PtPdSb4 (Imma)

PtPdSb4 was built from PtPdSn4 (P4/mmm) by replacing Sn by Sb, then rearranging the Pd and Pt atoms into a pattern of space group Imma.

We optimised the atoms and lattice with plane-wave r2SCAN in VASP, keeping the symmetry. For comparison we relaxed it with PBEsol (VASP) and the machine-learned potential PET-MAD-S 1.6.

Computing times, on virtual CPUs of a shared Intel Xeon server
Method | k-points | One run
r2SCAN (VASP) | 5×5×5 | not given
PBEsol (VASP) | 5×5×5 | not given
PET-MAD-S 1.6 | n/a | under 1 s on 1 CPU
PBEsol+DMFT (w2dynamics) | 6×6×6 | 50 min on 16 CPUs
One run is the wall time to compute the 24-atom cell from scratch, at fixed geometry with those k-points, plus any analysis of its bands, orbitals and charges, which differs between methods. DMFT's k-points and times are for primitive cells, which can have fewer atoms, and one run covers its bands and all the iterations of its loop.

The density of states is a broadened average over interpolated bands, and can be 20% or more from the value at the Fermi level itself. The k-mesh alone can make changes of about 3% in the density of states, so its trend here is hardly resolved. A review of the runs doubts the formation energy from PET-MAD-S 1.6, as this method may have relaxed the cell to another structure than the given one.

Formation energy (eV/atom): r2SCAN gives −0.239, PBEsol gives −0.297, PET-MAD-S 1.6 gives −0.148
Volume per atom (Å³): r2SCAN gives 23.89, PBEsol gives 23.33, PET-MAD-S 1.6 gives 24.20
Density of states within 0.4 eV of E_F (states/eV per atom): r2SCAN gives 0.32, PBEsol gives 0.33

It has no band gap in r2SCAN. Dynamical mean-field theory (PBEsol+DMFT in w2dynamics; U = 5.1 eV and J = 0.7 eV on Pd d; a static U of 2 eV on Sb p) describes the paramagnet at 600 K. Such results depend on U and J, and some true Mott insulators stay metals. The paramagnet is a Fermi liquid. It has a mass enhancement of 1.0 and no large unscreened d moment.

At 0 K, PET-MAD-S 1.6 finds almost no stiffness against one strain.

The crystal is orthorhombic, Imma (No. 74), with a = 9.327 Å, b = 13.173 Å, c = 9.332 Å. Its sites are Pd 4a (0, 0, 0), 4c (1/4, 1/4, 1/4); Pt 4d (1/4, 1/4, 3/4), 4b (0, 0, 1/2); Sb 16j (0.251, 0.1250, 0.000), 8h (0, 0.1252, 0.251), 8h (0, 0.1248, 0.749).